Relaxed structures: WMoSe4

In WMoSe4, one Se atom in 16 (next to 3 W) was replaced by N or As. All runs used one cell of 24 atoms, in which the atoms and the lattice relaxed.

N substituting for Se (next to 3 W) in WMoSe4 (P-6m2), 1 in 16, spin-polarized, relaxed in PBE+D3(BJ) (VASP):
{"group": "P3m1", "cell": {"a": 6.519, "c": 12.751}, "sites": [["Mo", "1a", 0, 0, 0.5013], ["Mo", "3d", 0.0001, 0.5001, 0.5], ["N", "1a", 0, 0, 0.0811], ["Se", "1a", 0, 0, 0.8582], ["Se", "1b", "1/3", "2/3", 0.3682], ["Se", "1b", "1/3", "2/3", 0.6324], ["Se", "3d", 0.3315, 0.1658, 0.3685], ["Se", "3d", 0.3349, 0.1675, 0.6322], ["Se", "3d", 0.5014, 0.0027, 0.1367], ["Se", "3d", 0.5014, 0.0028, 0.875], ["W", "1b", "1/3", "2/3", 0.0061], ["W", "3d", 0.3108, 0.1554, 0.0052]]}

As substituting for Se (next to 3 W) in WMoSe4 (P-6m2), 1 in 16, relaxed in PBE+D3(BJ) (VASP):
{"group": "P3m1", "cell": {"a": 6.578, "c": 12.574}, "sites": [["As", "1a", 0, 0, 0.137], ["Mo", "1a", 0, 0, 0.4977], ["Mo", "3d", 0.5002, 0.0004, 0.4968], ["Se", "1a", 0, 0, 0.8688], ["Se", "1b", "1/3", "2/3", 0.3648], ["Se", "1b", "1/3", "2/3", 0.6299], ["Se", "3d", 0.0016, 0.5008, 0.8691], ["Se", "3d", 0.3312, 0.1656, 0.3645], ["Se", "3d", 0.3339, 0.167, 0.6304], ["Se", "3d", 0.5004, 0.0008, 0.1355], ["W", "1b", "1/3", "2/3", 0.0033], ["W", "3d", 0.3318, 0.1659, 0.0032]]}
